Crystal record: Rb2HfI2Cl4 (I4/mmm)

Rb2HfI2Cl4 was modelled from Cs2ZrCl6 (Fm-3m) by replacing Cs by Rb, then replacing Zr by Mo, then replacing Mo by Hf, then replacing 33.3% of the Cl by I in an ordered pattern.

Method
PBE: plane-wave DFT (VASP), gave the structure
SevenNet-0: machine-learned potential, relaxed for itself

Computing times, on virtual CPUs of a shared Intel Xeon (Granite Rapids) server
Method | k-points | One run
PBE (VASP) | 5×5×5 | not given
r2SCAN+D3(BJ)-ATM (our DFT code) | 5×5×5 | 1.9 min on 1 CPU
SevenNet-0 | n/a | under 1 s on 1 CPU
One run is the wall time to compute the 9-atom cell from scratch, at fixed geometry with those k-points, plus any analysis of its bands, orbitals and charges, which differs between methods.

A machine-learned potential finds that this structure, once disturbed, distorts and gains at least 9 meV per atom. Spin-orbit coupling is left out of the properties listed below, though the crystal holds I. The formation energy's elemental references include the I2 molecule.

Structure
The crystal is tetragonal (I4/mmm). Its primitive cell in JSON:
{"lattice_angstrom": [[0.0, 5.59, 5.4614], [5.4614, 0.0, 5.4614], [5.4614, 5.59, 0.0]], "species": ["Cl", "Cl", "Cl", "Cl", "I", "I", "Hf", "Rb", "Rb"], "fractional": [[0.2238, 0.7762, 0.7762], [0.2238, 0.2238, 0.7762], [0.7762, 0.7762, 0.2238], [0.7762, 0.2238, 0.2238], [0.259, 0.741, 0.259], [0.741, 0.259, 0.741], [0.0, 0.0, 0.0], [0.75, 0.75, 0.75], [0.25, 0.25, 0.25]]}

Stability
At 0 K, SevenNet-0 finds it unstable, with imaginary vibration at the zone centre (down to 37i cm⁻¹).

Properties
Property | Method and value
Band gap (eV) | PBE gives 3.13
Formation energy (eV/atom) | PBE gives −1.790, SevenNet-0 gives −1.839
Volume per atom (Å³) | PBE gives 37.05, SevenNet-0 gives 37.37
Harmonic-mean hole mass (m_e) | PBE gives 1.54

In PBE the gap is direct; the valence edge is mainly I p and Cl p; the conduction edge is mainly Hf d.